Relaxed structures: TiTaAl4

Films of TiTaAl4 with (010) faces were cut to different thicknesses. Each has the bulk's composition, and bare surfaces. Indices refer to the conventional cell of the ordered crystal (Amm2). The in-plane lattice was held at the bulk's, and all atoms relaxed.

TiTaAl4 (Amm2), relaxed in PBE (Quantum ESPRESSO):
{"group": "Amm2", "cell": {"a": 4.001, "b": 3.928, "c": 12.243}, "sites": [["Al", "2a", 0, 0, 0.4987], ["Al", "2b", 0.5, 0, 0.3281], ["Al", "2b", 0.5, 0, 0.6749], ["Al", "2b", 0.5, 0, 0.9984], ["Ta", "2a", 0, 0, 0.1552], ["Ti", "2a", 0, 0, 0.8448]]}

The (010) surface of TiTaAl4 (Amm2), 3.9 Å film, relaxed in PBE (Quantum ESPRESSO):
12
Lattice="12.2435 0 0 0 4.0008 0 0 0 14.965" pbc="T T F"
Al 2.005 2 6.426
Al 6.16 2 6.446
Ti 3.981 0 6.454
Al 12.222 0 6.539
Ta 8.246 0 6.614
Al 10.238 2 6.553
Ta 2.124 0 8.351
Al 6.1 0 8.426
Al 4.117 2 8.412
Ti 10.102 0 8.511
Al 0.039 2 8.519
Al 8.127 2 8.539

The (010) surface of TiTaAl4 (Amm2), 5.9 Å film, relaxed in PBE (Quantum ESPRESSO):
18
Lattice="12.2435 0 0 0 4.0008 0 0 0 16.93" pbc="T T F"
Al 0.008 0 6.437
Al 6.132 2 6.397
Al 10.116 2 6.415
Al 2.133 2 6.478
Ti 4.122 0 6.594
Ta 8.129 0 6.659
Ta 1.911 0 8.465
Al 6.091 0 8.465
Ti 10.301 0 8.465
Al 4.056 2 8.465
Al 8.208 2 8.465
Al 12.221 2 8.465
Ti 4.122 0 10.336
Ta 8.129 0 10.271
Al 0.008 0 10.493
Al 2.133 2 10.452
Al 6.132 2 10.533
Al 10.116 2 10.515

The (010) surface of TiTaAl4 (Amm2), 7.9 Å film, relaxed in PBE (Quantum ESPRESSO):
24
Lattice="12.2435 0 0 0 4.0008 0 0 0 18.895" pbc="T T F"
Al 0.006 0 6.329
Al 2.13 2 6.435
Al 6.143 2 6.4
Al 10.112 2 6.433
Ti 4.124 0 6.622
Ta 8.121 0 6.695
Al 12.215 2 8.339
Ta 1.912 0 8.439
Al 6.107 0 8.483
Ti 10.319 0 8.466
Al 4.051 2 8.465
Al 8.222 2 8.513
Ti 4.197 0 10.429
Al 12.228 0 10.412
Al 2.1 2 10.382
Al 10.173 2 10.43
Ta 8.034 0 10.456
Al 6.094 2 10.556
Ta 1.999 0 12.2
Ti 10.246 0 12.273
Al 0.021 2 12.495
Al 3.99 2 12.462
Al 8.252 2 12.46
Al 6.127 0 12.566
